Relaxed structures: RuNiSi

One point defect at a time was put into RuNiSi: Si vacancy (site 2 of 4); Ni vacancy (site 3 of 4); Si-on-Ru antisite (site 1 of 4). The perfect cell has 24 atoms. Its lattice was held, and the atoms relaxed.

RuNiSi (Pm), relaxed in PBEsol:
{"group": "Pm", "cell": {"a": 5.013, "b": 3.872, "c": 7.307, "beta": 90.19}, "sites": [["Ni", "1a", 0.0254, 0, 0.7136], ["Ni", "1a", 0.5328, 0, 0.7802], ["Ni", "1a", 0.6651, 0, 0.4348], ["Ni", "1b", 0.471, 0.5, 0.2182], ["Ru", "1a", 0.1827, 0, 0.0611], ["Ru", "1b", 0.3314, 0.5, 0.5748], ["Ru", "1b", 0.8109, 0.5, 0.9282], ["Ru", "1b", 0.9672, 0.5, 0.2878], ["Si", "1a", 0.2057, 0, 0.3971], ["Si", "1a", 0.6976, 0, 0.1111], ["Si", "1b", 0.3023, 0.5, 0.8985], ["Si", "1b", 0.8078, 0.5, 0.5946]]}

A neutral Si vacancy (site 2 of 4) in RuNiSi (Pm), 24-atom cell, relaxed in PBEsol:
23
Lattice="-5.0129 -3.8722 0.0079 5.0129 -3.8722 -0.0079 -0.0122 3.8722 7.307" pbc="T T T"
Ru 0.962 -5.808 0.534
Ru 0.939 -1.936 0.508
Si -1.475 -5.808 0.671
Ni -2.652 -3.875 1.622
Ni 2.361 -3.869 1.614
Ni -0.128 -3.883 2.09
Ni -0.128 0.011 2.09
Si -3.986 -1.936 2.941
Ru -1.611 -1.936 3.03
Si 0.935 -1.936 2.969
Ru 3.344 -1.936 3.079
Ni 1.654 -3.862 4.134
Ni 1.654 -0.01 4.134
Si -1.057 -3.859 4.421
Si -1.057 -0.013 4.421
Ru 0.141 1.936 5.188
Ru 0.108 -1.936 5.274
Ni 2.616 -1.936 5.635
Ni -2.396 -1.936 5.683
Si -3.476 0.023 6.543
Si 1.537 -0.023 6.535
Ru 4.047 -0.137 6.908
Ru -0.966 0.137 6.916

A neutral Ni vacancy (site 3 of 4) in RuNiSi (Pm), 24-atom cell, relaxed in PBEsol:
23
Lattice="-5.0129 -3.8722 0.0079 5.0129 -3.8722 -0.0079 -0.0122 3.8722 7.307" pbc="T T T"
Ru 0.886 -5.812 0.556
Ru 0.886 -1.932 0.556
Si -1.58 -5.78 0.695
Si -1.58 -1.964 0.695
Ni -2.658 -3.872 1.587
Ni 2.297 -3.872 1.689
Ni -0.106 0 2.102
Si 0.991 -2.055 2.964
Si -4.022 -1.817 2.972
Ru -1.612 -1.962 3.071
Ru 3.401 -1.91 3.064
Ni 1.619 0 4.079
Ni 1.854 -3.872 4.236
Si -0.886 0 4.342
Si -1.118 -3.872 4.447
Ru 0.163 -2.012 5.187
Ru 0.163 2.012 5.187
Ni -2.386 -2.007 5.701
Ni 2.627 -1.865 5.694
Si 1.47 0 6.538
Si -3.521 0 6.572
Ru -0.97 0 6.752
Ru 4.068 0 6.905

A neutral Si-on-Ru antisite (site 1 of 4) in RuNiSi (Pm), 24-atom cell, relaxed in PBEsol:
24
Lattice="-5.0129 -3.8722 0.0079 5.0129 -3.8722 -0.0079 -0.0122 3.8722 7.307" pbc="T T T"
Ru 0.916 -1.936 0.408
Ru 0.995 -5.808 0.513
Si -1.481 -1.936 0.71
Si -1.461 -5.808 0.889
Ni -2.657 -3.981 1.622
Ni 2.355 -3.764 1.614
Ni -0.126 -3.839 2.104
Ni -0.126 -0.034 2.104
Si -4.082 -1.936 2.925
Si 1.105 -1.936 2.856
Ru -1.768 -1.936 3.019
Ru 3.584 -1.936 3.348
Ni 1.603 -3.886 4.093
Ni 1.603 0.014 4.093
Si -1.136 -3.734 4.398
Si -1.136 -0.138 4.398
Ru 0.181 -1.936 5.11
Si 0.04 1.936 5.452
Ni -2.535 -1.936 5.607
Ni 2.658 -1.936 5.744
Si -3.439 0.04 6.532
Si 1.574 -0.04 6.524
Ru -0.913 -0.065 6.814
Ru 4.1 0.065 6.806
